Relaxed structures: TaRu2Fe

Films of TaRu2Fe with (110) faces were cut to different thicknesses. Each has the bulk's composition, and bare surfaces. The in-plane lattice was held at the bulk's, and all atoms relaxed.

TaRu2Fe (Fm-3m), spin-polarized, relaxed in PBEsol (VASP):
{"group": "Fm-3m", "cell": {"a": 6.104}, "sites": [["Fe", "4b", 0, 0, 0.5], ["Ru", "8c", 0.25, 0.25, 0.25], ["Ta", "4a", 0, 0, 0]]}

TaRu2Fe (Fm-3m), spin-polarized, relaxed in vdW-DF2 (VASP):
{"group": "Fm-3m", "cell": {"a": 6.308}, "sites": [["Fe", "4b", 0, 0, 0.5], ["Ru", "8c", 0.25, 0.25, 0.25], ["Ta", "4a", 0, 0, 0]]}

The (110) surface of TaRu2Fe (Fm-3m), 4.3 Å film, spin-polarized, relaxed in PBEsol (VASP):
8
Lattice="4.3158 0 0 0 6.1035 0 0 0 15.1575" pbc="T T F"
Fe 2.158 0 6.515
Ta 2.158 3.052 6.496
Ru 0 1.456 6.635
Ru 0 4.647 6.635
Ru 2.158 1.595 8.522
Ru 2.158 4.508 8.522
Fe 0 3.052 8.643
Ta 0 0 8.661

The (110) surface of TaRu2Fe (Fm-3m), 4.3 Å film, spin-polarized, relaxed in vdW-DF2 (VASP):
8
Lattice="4.4606 0 0 0 6.3082 0 0 0 15.1575" pbc="T T F"
Fe 2.23 0 6.471
Ta 2.23 3.154 6.522
Ru 0 1.522 6.577
Ru 0 4.786 6.577
Ta 0 0 8.636
Ru 2.23 1.632 8.581
Ru 2.23 4.676 8.581
Fe 0 3.154 8.686

The (110) surface of TaRu2Fe (Fm-3m), 4.3 Å film, spin-polarized, relaxed in r2SCAN (VASP):
8
Lattice="4.3506 0 0 0 6.1527 0 0 0 15.1575" pbc="T T F"
Fe 2.175 0 6.49
Ta 2.175 3.076 6.535
Ru 0 1.482 6.614
Ru 0 4.67 6.614
Ru 2.175 1.594 8.543
Ru 2.175 4.559 8.543
Ta 0 0 8.623
Fe 0 3.076 8.667

The (110) surface of TaRu2Fe (Fm-3m), 6.5 Å film, spin-polarized, relaxed in PBEsol (VASP):
12
Lattice="4.3158 0 0 0 6.1035 0 0 0 17.315" pbc="T T F"
Fe 2.158 0 6.482
Ta 2.158 3.052 6.542
Ru 0 1.502 6.607
Ru 0 4.601 6.607
Ta 0 0 8.657
Ru 2.158 1.549 8.657
Fe 0 3.052 8.657
Ru 2.158 4.554 8.657
Ru 0 1.502 10.708
Ru 0 4.601 10.708
Fe 2.158 0 10.833
Ta 2.158 3.052 10.773

The (110) surface of TaRu2Fe (Fm-3m), 6.5 Å film, spin-polarized, relaxed in vdW-DF2 (VASP):
12
Lattice="4.4606 0 0 0 6.3082 0 0 0 17.315" pbc="T T F"
Fe 2.23 0 6.375
Ru 0 1.553 6.522
Ta 2.23 3.154 6.502
Ru 0 4.755 6.522
Ta 0 0 8.657
Ru 2.23 1.594 8.657
Fe 0 3.154 8.657
Ru 2.23 4.714 8.657
Ru 0 1.553 10.793
Ta 2.23 3.154 10.813
Ru 0 4.755 10.793
Fe 2.23 0 10.94

The (110) surface of TaRu2Fe (Fm-3m), 6.5 Å film, spin-polarized, relaxed in r2SCAN (VASP):
12
Lattice="4.3506 0 0 0 6.1527 0 0 0 17.315" pbc="T T F"
Fe 2.175 0 6.441
Ta 2.175 3.076 6.547
Ru 0 1.524 6.576
Ru 0 4.629 6.576
Ta 0 0 8.657
Ru 2.175 1.551 8.657
Fe 0 3.076 8.657
Ru 2.175 4.601 8.657
Ru 0 1.524 10.739
Ru 0 4.629 10.739
Ta 2.175 3.076 10.768
Fe 2.175 0 10.874

The (110) surface of TaRu2Fe (Fm-3m), 8.6 Å film, spin-polarized, relaxed in PBEsol (VASP):
16
Lattice="4.3158 0 0 0 6.1035 0 0 0 19.4725" pbc="T T F"
Fe 2.158 0 6.48
Ta 2.158 3.052 6.539
Ru 0 1.487 6.606
Ru 0 4.617 6.606
Ru 2.158 1.532 8.639
Fe 0 3.052 8.621
Ru 2.158 4.571 8.639
Ta 0 0 8.673
Ru 0 1.52 10.833
Ta 2.158 3.052 10.8
Ru 0 4.584 10.833
Fe 2.158 0 10.851
Ta 0 0 12.934
Ru 2.158 1.565 12.867
Ru 2.158 4.538 12.867
Fe 0 3.052 12.992

The (110) surface of TaRu2Fe (Fm-3m), 8.6 Å film, spin-polarized, relaxed in vdW-DF2 (VASP):
16
Lattice="4.4606 0 0 0 6.3082 0 0 0 19.4725" pbc="T T F"
Fe 2.23 0 6.351
Ru 0 1.541 6.48
Ta 2.23 3.154 6.472
Ru 0 4.767 6.48
Ta 0 0 8.614
Ru 2.23 1.581 8.615
Fe 0 3.154 8.567
Ru 2.23 4.727 8.615
Fe 2.23 0 10.905
Ru 0 1.573 10.857
Ta 2.23 3.154 10.858
Ru 0 4.736 10.857
Ta 0 0 13
Ru 2.23 1.613 12.992
Ru 2.23 4.695 12.992
Fe 0 3.154 13.122

The (110) surface of TaRu2Fe (Fm-3m), 8.6 Å film, spin-polarized, relaxed in r2SCAN (VASP):
16
Lattice="4.3506 0 0 0 6.1527 0 0 0 19.4725" pbc="T T F"
Fe 2.175 0 6.435
Ta 2.175 3.076 6.527
Ru 0 1.515 6.579
Ru 0 4.637 6.579
Ta 0 0 8.641
Ru 2.175 1.543 8.64
Fe 0 3.076 8.611
Ru 2.175 4.609 8.64
Ru 0 1.533 10.832
Ta 2.175 3.076 10.831
Ru 0 4.62 10.832
Fe 2.175 0 10.862
Ta 0 0 12.946
Ru 2.175 1.561 12.893
Ru 2.175 4.592 12.893
Fe 0 3.076 13.038
